Relaxed structures: Sr3Hf2SnO9

In Sr3Hf2SnO9, every Sn atom was replaced by Ti, Nb, Ta or Pb. Each began in the structure of Sr3Hf2SnO9, and the atoms and the lattice relaxed within its symmetry.

Sr3Hf2SnO9 (P-3m1), unstable to distortion according to a learned potential, relaxed in revPBE (SIESTA):
{"group": "P-3m1", "cell": {"a": 5.893, "c": 7.219}, "sites": [["Hf", "2d", "1/3", "2/3", 0.1654], ["O", "3e", 0, 0.5, 0], ["O", "6i", 0.1672, 0.3344, 0.3329], ["Sn", "1b", 0, 0, 0.5], ["Sr", "1a", 0, 0, 0], ["Sr", "2d", "1/3", "2/3", 0.6615]]}

Sr3Hf2TiO9 (P-3m1), unstable to distortion according to a learned potential, relaxed in revPBE (SIESTA):
{"group": "P-3m1", "cell": {"a": 5.801, "c": 7.114}, "sites": [["Hf", "2d", "1/3", "2/3", 0.1716], ["O", "3e", 0, 0.5, 0], ["O", "6i", 0.1624, 0.3247, 0.3397], ["Sr", "1a", 0, 0, 0], ["Sr", "2d", "1/3", "2/3", 0.6618], ["Ti", "1b", 0, 0, 0.5]]}

Sr3Hf2NbO9 (P-3m1), unstable to distortion according to a learned potential, relaxed in revPBE (SIESTA):
{"group": "P-3m1", "cell": {"a": 5.865, "c": 7.178}, "sites": [["Hf", "2d", "1/3", "2/3", 0.1679], ["Nb", "1b", 0, 0, 0.5], ["O", "3e", 0, 0.5, 0], ["O", "6i", 0.1649, 0.3297, 0.3368], ["Sr", "1a", 0, 0, 0], ["Sr", "2d", "1/3", "2/3", 0.6654]]}

Sr3Hf2TaO9 (P-3m1), unstable to distortion according to a learned potential, relaxed in revPBE (SIESTA):
{"group": "P-3m1", "cell": {"a": 5.862, "c": 7.172}, "sites": [["Hf", "2d", "1/3", "2/3", 0.168], ["O", "3e", 0, 0.5, 0], ["O", "6i", 0.164, 0.3279, 0.3376], ["Sr", "1a", 0, 0, 0], ["Sr", "2d", "1/3", "2/3", 0.6681], ["Ta", "1b", 0, 0, 0.5]]}

Sr3Hf2PbO9 (P-3m1), unstable to distortion according to a learned potential, relaxed in revPBE (SIESTA):
{"group": "P-3m1", "cell": {"a": 5.975, "c": 7.323}, "sites": [["Hf", "2d", "1/3", "2/3", 0.1597], ["O", "3e", 0, 0.5, 0], ["O", "6i", 0.1712, 0.3424, 0.3269], ["Pb", "1b", 0, 0, 0.5], ["Sr", "1a", 0, 0, 0], ["Sr", "2d", "1/3", "2/3", 0.66]]}
